Crystal record: SnGaF5 (C2/c)

The starting structure is a calculated one from the Alexandria database (agm003758883).

How was it computed?
We optimised the atoms and lattice with plane-wave PBEsol in our DFT code, keeping the symmetry. For comparison we relaxed it with the machine-learned potential SevenNet-0.

Computing times, on virtual CPUs of a shared AMD EPYC server
Method | k-points | One run
PBEsol (our DFT code) | 5×5×4 | 45 s on 1 CPU
HSE06 (VASP) | 3×3×2 | not given
SevenNet-0 | n/a | under 1 s on 1 CPU
One run is the wall time to compute the 14-atom cell from scratch, at fixed geometry with those k-points, plus any analysis of its bands, orbitals and charges, which differs between methods. Semilocal runs correct the energies, forces and stresses of HSE06 (VASP) for a coarse k-mesh, and a single run's time leaves them out.

Where are the atoms?
data_SnGaF5
_symmetry_space_group_name_H-M 'C2/c'
_symmetry_Int_Tables_number 15
_cell_length_a 8.406
_cell_length_b 6.905
_cell_length_c 7.564
_cell_angle_alpha 90
_cell_angle_beta 108.69
_cell_angle_gamma 90
loop_
_atom_site_label
_atom_site_fract_x
_atom_site_fract_y
_atom_site_fract_z
F1 0 0.0679 0.25
F2 0.0478 0.7324 0.0738
F3 0.2274 0.055 0.0698
Ga1 0 0 0
Sn1 0 0.5002 0.25

Ga has 6 F at 1.85 to 1.95 Å; Sn has 4 F at 2.20 to 2.29 Å.

What does the calculation predict?
Formation energy (eV/atom): PBEsol gives −2.454, SevenNet-0 gives −2.440

r2SCAN in our DFT code has no result, as it relaxes the crystal to another structure. r2SCAN in the program VASP has no result, as it relaxes the crystal to another structure.

What is known of its stability?
At 0 K, PBEsol finds it unstable, with imaginary vibration at the zone centre (down to 34i cm⁻¹).